Computed properties of Sn3Pb3Si2 (Pmm2)

Sn3Pb3Si2 was modelled from Sn3Ge3Si2 (Pmm2; itself made from Ge by substitution) by replacing Ge by Pb.

Method
Structure relaxed by PBEsol in the program VASP. Relaxed separately: the machine-learned potential PET-OMat-S.

Computing times, on virtual CPUs of a shared server
Method | k-points | One run
PBEsol (VASP) | 9×9×3 | 4.2 min on 2 CPUs
PET-OMat-S | n/a | under 1 s on 1 CPU
One run is the wall time to compute the 8-atom cell from scratch, at fixed geometry with those k-points, plus any analysis of its bands, orbitals and charges, which differs between methods.

The density of states is a broadened average over interpolated bands, and can be 20% or more from the value at the Fermi level itself.

Structure
data_Sn3Pb3Si2
_symmetry_space_group_name_H-M 'Pmm2'
_symmetry_Int_Tables_number 25
_cell_length_a 4.412
_cell_length_b 4.507
_cell_length_c 13.232
_cell_angle_alpha 90
_cell_angle_beta 90
_cell_angle_gamma 90
loop_
_atom_site_label
_atom_site_fract_x
_atom_site_fract_y
_atom_site_fract_z
Si1 0 0 0.9894
Si2 0.5 0.5 0.7718
Pb1 0 0.5 0.3657
Pb2 0 0 0.5075
Pb3 0.5 0 0.6578
Sn1 0.5 0 0.099
Sn2 0.5 0.5 0.2268
Sn3 0 0.5 0.882

Properties
Formation energy (eV/atom): PBEsol gives 0.259, PET-OMat-S gives 0.245
Volume per atom (Å³): PBEsol gives 32.89, PET-OMat-S gives 34.41
Density of states at E_F (states/eV per atom): PBEsol gives 0.19

It has no band gap in PBEsol, and the states at the Fermi level are mainly Pb p and Sn p.

Stability
At 0 K, PET-OMat-S finds a vibration that is very soft or unstable. In PBEsol it is unstable against its elements.